Relaxed structures: CaPd

In CaPd, a fraction x of the Ca atoms was replaced by In. Every composition used one cell of 8 atoms with 4 of these sites, and the atoms and the lattice relaxed.

CaPd (Pm-3m), relaxed in TPSS (VASP):
{"group": "Pm-3m", "cell": {"a": 3.51}, "sites": [["Ca", "1a", 0, 0, 0], ["Pd", "1b", 0.5, 0.5, 0.5]]}

CaPd (Pm-3m), relaxed in mBEEF (VASP):
{"group": "Pm-3m", "cell": {"a": 3.552}, "sites": [["Ca", "1a", 0, 0, 0], ["Pd", "1b", 0.5, 0.5, 0.5]]}

CaPd (Pm-3m), relaxed in HSE06 (VASP):
{"group": "Pm-3m", "cell": {"a": 3.541}, "sites": [["Ca", "1a", 0, 0, 0], ["Pd", "1b", 0.5, 0.5, 0.5]]}

CaPd (Pm-3m), relaxed in HSE12 (VASP):
{"group": "Pm-3m", "cell": {"a": 3.541}, "sites": [["Ca", "1a", 0, 0, 0], ["Pd", "1b", 0.5, 0.5, 0.5]]}

Ca3InPd4 (Im-3m), relaxed in PBEsol (VASP):
{"group": "Im-3m", "cell": {"a": 6.773}, "sites": [["Ca", "6b", 0, 0, 0.5], ["In", "2a", 0, 0, 0], ["Pd", "8c", 0.25, 0.25, 0.25]]}

Ca3InPd4 (Im-3m), relaxed in mBEEF (VASP):
{"group": "Im-3m", "cell": {"a": 6.896}, "sites": [["Ca", "6b", 0, 0, 0.5], ["In", "2a", 0, 0, 0], ["Pd", "8c", 0.25, 0.25, 0.25]]}

Ca3InPd4 (Im-3m), relaxed in LDA (SIESTA):
{"group": "Im-3m", "cell": {"a": 6.681}, "sites": [["Ca", "6b", 0, 0, 0.5], ["In", "2a", 0, 0, 0], ["Pd", "8c", 0.25, 0.25, 0.25]]}

CaInPd2 (P4/mmm), relaxed in r2SCAN (VASP):
{"group": "P4/mmm", "cell": {"a": 4.753, "c": 3.359}, "sites": [["Ca", "1c", 0.5, 0.5, 0], ["In", "1a", 0, 0, 0], ["Pd", "2e", 0, 0.5, 0.5]]}

CaInPd2 (P4/mmm), relaxed in PBEsol (VASP):
{"group": "P4/mmm", "cell": {"a": 4.71, "c": 3.323}, "sites": [["Ca", "1c", 0.5, 0.5, 0], ["In", "1a", 0, 0, 0], ["Pd", "2e", 0, 0.5, 0.5]]}

CaInPd2 (P4/mmm), relaxed in LDA (ABINIT):
{"group": "P4/mmm", "cell": {"a": 4.64, "c": 3.285}, "sites": [["Ca", "1c", 0.5, 0.5, 0], ["In", "1a", 0, 0, 0], ["Pd", "2e", 0, 0.5, 0.5]]}

CaInPd2 (P4/mmm), relaxed in TPSS (VASP):
{"group": "P4/mmm", "cell": {"a": 4.75, "c": 3.353}, "sites": [["Ca", "1c", 0.5, 0.5, 0], ["In", "1a", 0, 0, 0], ["Pd", "2e", 0, 0.5, 0.5]]}

CaInPd2 (P4/mmm), relaxed in mBEEF (VASP):
{"group": "P4/mmm", "cell": {"a": 4.754, "c": 3.384}, "sites": [["Ca", "1c", 0.5, 0.5, 0], ["In", "1a", 0, 0, 0], ["Pd", "2e", 0, 0.5, 0.5]]}

CaInPd2 (P4/mmm), relaxed in HSE06 (VASP):
{"group": "P4/mmm", "cell": {"a": 4.788, "c": 3.348}, "sites": [["Ca", "1c", 0.5, 0.5, 0], ["In", "1a", 0, 0, 0], ["Pd", "2e", 0, 0.5, 0.5]]}

CaInPd2 (P4/mmm), relaxed in HSE12 (VASP):
{"group": "P4/mmm", "cell": {"a": 4.783, "c": 3.341}, "sites": [["Ca", "1c", 0.5, 0.5, 0], ["In", "1a", 0, 0, 0], ["Pd", "2e", 0, 0.5, 0.5]]}

CaIn3Pd4 (Im-3m), relaxed in PBEsol (VASP):
{"group": "Im-3m", "cell": {"a": 6.575}, "sites": [["Ca", "2a", 0, 0, 0], ["In", "6b", 0, 0, 0.5], ["Pd", "8c", 0.25, 0.25, 0.25]]}

CaIn3Pd4 (Im-3m), relaxed in mBEEF (VASP):
{"group": "Im-3m", "cell": {"a": 6.622}, "sites": [["Ca", "2a", 0, 0, 0], ["In", "6b", 0, 0, 0.5], ["Pd", "8c", 0.25, 0.25, 0.25]]}

CaIn3Pd4 (Im-3m), relaxed in LDA (SIESTA):
{"group": "Im-3m", "cell": {"a": 6.523}, "sites": [["Ca", "2a", 0, 0, 0], ["In", "6b", 0, 0, 0.5], ["Pd", "8c", 0.25, 0.25, 0.25]]}

InPd (Pm-3m), relaxed in TPSS (VASP):
{"group": "Pm-3m", "cell": {"a": 3.27}, "sites": [["In", "1a", 0, 0, 0], ["Pd", "1b", 0.5, 0.5, 0.5]]}

InPd (Pm-3m), relaxed in mBEEF (VASP):
{"group": "Pm-3m", "cell": {"a": 3.254}, "sites": [["In", "1a", 0, 0, 0], ["Pd", "1b", 0.5, 0.5, 0.5]]}
